Relaxed structures: GaAlN2

A uniaxial stress strained GaAlN2 along [1-100]. Positive strain is tensile. Indices refer to the conventional cell of the ordered crystal (R3m). On the cubic axes of the simpler crystal in which Al and Ga aren't told apart, [1-100] is of the type <211>. The atoms and the rest of the lattice relaxed, so that the only stress is the imposed one.

GaAlN2 (R3m), -1% uniaxial strain along [1-100], relaxed in PBEsol (Quantum ESPRESSO):
{"group": "Cm", "cell": {"a": 5.385, "b": 3.152, "c": 5.426, "beta": 108.92}, "sites": [["Al", "2a", 0.0002, 0.5, 0.4994], ["Ga", "2a", 0.0009, 0, 0.001], ["N", "2a", 0.122, 0.5, 0.8673], ["N", "2a", 0.1269, 0, 0.3824]]}

GaAlN2 (R3m), -1% uniaxial strain along [1-100], relaxed in PBE (CP2K):
{"group": "Cm", "cell": {"a": 5.437, "b": 3.182, "c": 5.481, "beta": 108.93}, "sites": [["Al", "2a", 0.0002, 0.5, 0.4996], ["Ga", "2a", 0.0008, 0, 0.0008], ["N", "2a", 0.1214, 0.5, 0.8655], ["N", "2a", 0.1276, 0, 0.3841]]}

GaAlN2 (R3m), -0.5% uniaxial strain along [1-100], relaxed in PBEsol (Quantum ESPRESSO):
{"group": "Cm", "cell": {"a": 5.412, "b": 3.146, "c": 5.432, "beta": 109.2}, "sites": [["Al", "2a", 0.4999, 0, 0.4992], ["Ga", "2a", 0.0005, 0, 0.0008], ["N", "2a", 0.1223, 0.5, 0.8674], ["N", "2a", 0.1273, 0, 0.3825]]}

GaAlN2 (R3m), -0.5% uniaxial strain along [1-100], relaxed in PBE (CP2K):
{"group": "Cm", "cell": {"a": 5.464, "b": 3.176, "c": 5.487, "beta": 109.21}, "sites": [["Al", "2a", 0.5, 0, 0.4994], ["Ga", "2a", 0.0005, 0, 0.0007], ["N", "2a", 0.1217, 0.5, 0.8657], ["N", "2a", 0.1278, 0, 0.3842]]}

GaAlN2 (R3m), +0.5% uniaxial strain along [1-100], relaxed in PBEsol (Quantum ESPRESSO):
{"group": "Cm", "cell": {"a": 5.467, "b": 3.135, "c": 5.443, "beta": 109.75}, "sites": [["Al", "2a", 0.4995, 0, 0.499], ["Ga", "2a", 0.4999, 0.5, 0.0004], ["N", "2a", 0.1228, 0.5, 0.8678], ["N", "2a", 0.1279, 0, 0.3828]]}

GaAlN2 (R3m), +0.5% uniaxial strain along [1-100], relaxed in PBE (CP2K):
{"group": "Cm", "cell": {"a": 5.519, "b": 3.165, "c": 5.498, "beta": 109.73}, "sites": [["Al", "2a", 0.0005, 0.5, 0.5008], ["Ga", "2a", 0.0001, 0, 0.9997], ["N", "2a", 0.3717, 0.5, 0.6155], ["N", "2a", 0.3778, 0, 0.134]]}

GaAlN2 (R3m), +1% uniaxial strain along [1-100], relaxed in PBEsol (Quantum ESPRESSO):
{"group": "Cm", "cell": {"a": 5.494, "b": 3.129, "c": 5.448, "beta": 110.01}, "sites": [["Al", "2a", 0.0008, 0.5, 0.5012], ["Ga", "2a", 0.0004, 0, 0.9998], ["N", "2a", 0.3719, 0.5, 0.617], ["N", "2a", 0.377, 0, 0.132]]}

GaAlN2 (R3m), +1% uniaxial strain along [1-100], relaxed in PBE (CP2K):
{"group": "Cm", "cell": {"a": 5.547, "b": 3.16, "c": 5.503, "beta": 109.98}, "sites": [["Al", "2a", 0.0007, 0.5, 0.5009], ["Ga", "2a", 0.0003, 0, 0.9999], ["N", "2a", 0.3714, 0.5, 0.6154], ["N", "2a", 0.3775, 0, 0.1338]]}

GaAlN2 (R3m), +1% uniaxial strain along [1-100], other dimensions held, relaxed in PBEsol (Quantum ESPRESSO):
{"group": "Cm", "cell": {"a": 5.494, "b": 3.14, "c": 5.444, "beta": 109.66}, "sites": [["Al", "2a", 0.0007, 0.5, 0.5012], ["Ga", "2a", 0.0005, 0, 0.9998], ["N", "2a", 0.3718, 0.5, 0.617], ["N", "2a", 0.3769, 0, 0.132]]}

GaAlN2 (R3m), +1% uniaxial strain along [1-100], other dimensions held, relaxed in PBE (CP2K):
{"group": "Cm", "cell": {"a": 5.547, "b": 3.171, "c": 5.498, "beta": 109.65}, "sites": [["Al", "2a", 0.4994, 0, 0.4991], ["Ga", "2a", 0.4996, 0.5, 0.0001], ["N", "2a", 0.1225, 0.5, 0.8662], ["N", "2a", 0.1286, 0, 0.3846]]}
